Computed properties of PbGeCSe (P3m1)

This crystal was modelled from PbSnCSe (P3m1; itself made from GaN by substitution) by replacing Sn by Ge.

Method
We optimised the atoms and lattice with plane-wave rev-vdW-DF2 in VASP, keeping the symmetry.

Computing times, on virtual CPUs of a shared server
Method | k-points | One run
rev-vdW-DF2 (VASP) | 12×12×4 | 94 s on 1 CPU
r2SCAN+rVV10 (VASP) | 12×12×4 | 6.3 min on 1 CPU
One run is the wall time to compute the 4-atom cell from scratch, at fixed geometry with those k-points, plus any analysis of its bands, orbitals and charges, which differs between methods.

An atom moved by 0.9 Å as the cell relaxed, so its bonds may not be those that it was built with. A machine-learned potential finds that this structure, once disturbed, distorts and gains at least 32 meV per atom. The density of states is a broadened average over interpolated bands, and can be 20% or more from the value at the Fermi level itself. The formation energy's elemental references include diamond-cubic C. The Fermi velocity is from interpolated bands, which at times puts it 10 to 20% too low.

Structure
data_PbGeCSe
_symmetry_space_group_name_H-M 'P3m1'
_symmetry_Int_Tables_number 156
_cell_length_a 3.257
_cell_length_b 3.257
_cell_length_c 8.699
_cell_angle_alpha 90
_cell_angle_beta 90
_cell_angle_gamma 120
loop_
_atom_site_label
_atom_site_fract_x
_atom_site_fract_y
_atom_site_fract_z
C1 0.3333 0.6667 0.9035
Se1 0 0 0.2547
Ge1 0 0 0.9687
Pb1 0.3333 0.6667 0.6232

Properties
Property | rev-vdW-DF2
Formation energy (eV/atom) | 0.360
Volume per atom (Å³) | 19.98
Density of states at E_F (states/eV per atom) | 0.35
Mean Fermi velocity (10⁵ m/s) | 7.9

It has no band gap in rev-vdW-DF2, and the states at the Fermi level are mainly Se p.

Stability
In rev-vdW-DF2 it is unstable against its elements.